Relaxed structures: La4Cu4O4SSe3

One point defect at a time was put into La4Cu4O4SSe3: Se vacancy (site 2 of 2); S interstitial. The perfect cell has 32 atoms. Its lattice was held, and the atoms relaxed.

La4Cu4O4SSe3 (P4mm), relaxed in HSE06:
{"group": "P4mm", "cell": {"a": 5.717, "c": 8.79}, "sites": [["Cu", "4d", 0.2599, 0.2599, 0.6371], ["La", "1a", 0, 0, 0.0052], ["La", "1b", 0.5, 0.5, 0.0059], ["La", "2c", 0, 0.5, 0.2852], ["O", "4d", 0.2502, 0.2502, 0.1456], ["S", "1b", 0.5, 0.5, 0.4761], ["Se", "1a", 0, 0, 0.477], ["Se", "2c", 0, 0.5, 0.8107]]}

La4Cu4O4SSe3 (P4mm), relaxed in r2SCAN+D3(BJ):
{"group": "P4mm", "cell": {"a": 5.689, "c": 8.652}, "sites": [["Cu", "4d", 0.2635, 0.2635, 0.6368], ["La", "1a", 0, 0, 0.0011], ["La", "1b", 0.5, 0.5, 0.0026], ["La", "2c", 0, 0.5, 0.2893], ["O", "4d", 0.2501, 0.2501, 0.1456], ["S", "1b", 0.5, 0.5, 0.4752], ["Se", "1a", 0, 0, 0.4818], ["Se", "2c", 0, 0.5, 0.8089]]}

A neutral Se vacancy (site 2 of 2) in La4Cu4O4SSe3 (P4mm), 32-atom cell, relaxed in HSE06:
{"group": "Fmm2", "cell": {"a": 11.434, "b": 11.434, "c": 17.579}, "sites": [["Cu", "16e", 0.1087, 0.1109, 0.0752], ["Cu", "16e", 0.1183, 0.1345, 0.5669], ["La", "4a", 0, 0, 0.3908], ["La", "4a", 0, 0, 0.8955], ["La", "8b", 0.25, 0.25, 0.392], ["La", "8c", 0, 0.2471, 0.752], ["La", "8d", 0.2471, 0, 0.7516], ["O", "16e", 0.1242, 0.1245, 0.3195], ["O", "16e", 0.1247, 0.1248, 0.823], ["S", "8c", 0, 0.2446, 0.9888], ["Se", "4a", 0, 0, 0.654], ["Se", "8b", 0.25, 0.25, 0.1526], ["Se", "8d", 0.2476, 0, 0.4894]]}

A neutral Se vacancy (site 2 of 2) in La4Cu4O4SSe3 (P4mm), 32-atom cell, relaxed in PBEsol:
{"group": "Fmm2", "cell": {"a": 11.316, "b": 11.316, "c": 17.128}, "sites": [["Cu", "16e", 0.1077, 0.1101, 0.0754], ["Cu", "16e", 0.1158, 0.1366, 0.5666], ["La", "4a", 0, 0, 0.3935], ["La", "4a", 0, 0, 0.8969], ["La", "8b", 0.25, 0.25, 0.3942], ["La", "8c", 0, 0.2478, 0.7494], ["La", "8d", 0.2479, 0, 0.7488], ["O", "16e", 0.1241, 0.1244, 0.3199], ["O", "16e", 0.125, 0.1249, 0.8225], ["S", "8c", 0, 0.2414, 0.9897], ["Se", "4a", 0, 0, 0.6531], ["Se", "8b", 0.25, 0.25, 0.1514], ["Se", "8d", 0.2466, 0, 0.4918]]}

A neutral Se vacancy (site 2 of 2) in La4Cu4O4SSe3 (P4mm), 32-atom cell, relaxed in r2SCAN:
{"group": "Fmm2", "cell": {"a": 11.434, "b": 11.434, "c": 17.472}, "sites": [["Cu", "16e", 0.1058, 0.1077, 0.0764], ["Cu", "16e", 0.1152, 0.1369, 0.5665], ["La", "4a", 0, 0, 0.392], ["La", "4a", 0, 0, 0.8957], ["La", "8b", 0.25, 0.25, 0.393], ["La", "8c", 0, 0.2476, 0.7504], ["La", "8d", 0.2476, 0, 0.7498], ["O", "16e", 0.1241, 0.1244, 0.3196], ["O", "16e", 0.125, 0.1249, 0.8225], ["S", "8c", 0, 0.242, 0.99], ["Se", "4a", 0, 0, 0.6527], ["Se", "8b", 0.25, 0.25, 0.1504], ["Se", "8d", 0.2464, 0, 0.4922]]}

A neutral Se vacancy (site 2 of 2) in La4Cu4O4SSe3 (P4mm), 32-atom cell, relaxed in r2SCAN+D3(BJ):
{"group": "Fmm2", "cell": {"a": 11.379, "b": 11.379, "c": 17.304}, "sites": [["Cu", "16e", 0.106, 0.1079, 0.077], ["Cu", "16e", 0.1155, 0.1361, 0.5664], ["La", "4a", 0, 0, 0.3929], ["La", "4a", 0, 0, 0.896], ["La", "8b", 0.25, 0.25, 0.3936], ["La", "8c", 0, 0.248, 0.7495], ["La", "8d", 0.2479, 0, 0.7489], ["O", "16e", 0.1241, 0.1243, 0.3196], ["O", "16e", 0.125, 0.1249, 0.8223], ["S", "8c", 0, 0.242, 0.9898], ["Se", "4a", 0, 0, 0.6529], ["Se", "8b", 0.25, 0.25, 0.1505], ["Se", "8d", 0.2471, 0, 0.4919]]}

A neutral S interstitial in La4Cu4O4SSe3 (P4mm), 32-atom cell, relaxed in HSE06:
{"group": "Fmm2", "cell": {"a": 11.434, "b": 11.434, "c": 17.579}, "sites": [["Cu", "16e", 0.1197, 0.1182, 0.8091], ["Cu", "16e", 0.1505, 0.1553, 0.3292], ["La", "4a", 0, 0, 0.4903], ["La", "4a", 0, 0, 0.9974], ["La", "8b", 0.25, 0.25, 0.4971], ["La", "8c", 0, 0.2424, 0.6312], ["La", "8d", 0.2488, 0, 0.1352], ["O", "16e", 0.1256, 0.1248, 0.0672], ["O", "16e", 0.1258, 0.1214, 0.5618], ["S", "4a", 0, 0, 0.7286], ["S", "8c", 0, 0.0882, 0.2533], ["Se", "8b", 0.25, 0.25, 0.2224], ["Se", "8c", 0, 0.2336, 0.9049], ["Se", "8d", 0.2498, 0, 0.8972]]}

A neutral S interstitial in La4Cu4O4SSe3 (P4mm), 32-atom cell, relaxed in PBEsol:
{"group": "Fmm2", "cell": {"a": 11.316, "b": 11.316, "c": 17.128}, "sites": [["Cu", "16e", 0.1187, 0.1175, 0.8094], ["Cu", "16e", 0.1546, 0.1597, 0.3286], ["La", "4a", 0, 0, 0.4865], ["La", "4a", 0, 0, 0.996], ["La", "8b", 0.25, 0.25, 0.4953], ["La", "8c", 0, 0.2411, 0.6333], ["La", "8d", 0.2487, 0, 0.1378], ["O", "16e", 0.1254, 0.125, 0.0677], ["O", "16e", 0.1257, 0.1207, 0.5611], ["S", "4a", 0, 0, 0.7288], ["S", "8c", 0, 0.0897, 0.2575], ["Se", "8b", 0.25, 0.25, 0.2191], ["Se", "8c", 0, 0.2337, 0.9052], ["Se", "8d", 0.2499, 0, 0.8964]]}

A neutral S interstitial in La4Cu4O4SSe3 (P4mm), 32-atom cell, relaxed in r2SCAN:
{"group": "Fmm2", "cell": {"a": 11.434, "b": 11.434, "c": 17.472}, "sites": [["Cu", "16e", 0.1196, 0.1177, 0.8101], ["Cu", "16e", 0.153, 0.1592, 0.328], ["La", "4a", 0, 0, 0.4885], ["La", "4a", 0, 0, 0.9967], ["La", "8b", 0.25, 0.25, 0.4962], ["La", "8c", 0, 0.2418, 0.6324], ["La", "8d", 0.2485, 0, 0.1365], ["O", "16e", 0.1254, 0.1248, 0.0674], ["O", "16e", 0.1258, 0.1211, 0.5616], ["S", "4a", 0, 0, 0.7306], ["S", "8c", 0, 0.0887, 0.2559], ["Se", "8b", 0.25, 0.25, 0.2209], ["Se", "8c", 0, 0.2336, 0.9045], ["Se", "8d", 0.2483, 0, 0.3954]]}

A neutral S interstitial in La4Cu4O4SSe3 (P4mm), 32-atom cell, relaxed in r2SCAN+D3(BJ):
{"group": "Fmm2", "cell": {"a": 11.379, "b": 11.379, "c": 17.304}, "sites": [["Cu", "16e", 0.1195, 0.1179, 0.8099], ["Cu", "16e", 0.1531, 0.1589, 0.3282], ["La", "4a", 0, 0, 0.4874], ["La", "4a", 0, 0, 0.9962], ["La", "8b", 0.25, 0.25, 0.4957], ["La", "8c", 0, 0.241, 0.6329], ["La", "8d", 0.2481, 0, 0.1375], ["O", "16e", 0.1253, 0.1249, 0.0675], ["O", "16e", 0.1259, 0.1208, 0.5614], ["S", "4a", 0, 0, 0.7299], ["S", "8c", 0, 0.0887, 0.2558], ["Se", "8b", 0.25, 0.25, 0.2205], ["Se", "8c", 0, 0.234, 0.9048], ["Se", "8d", 0.2489, 0, 0.3958]]}
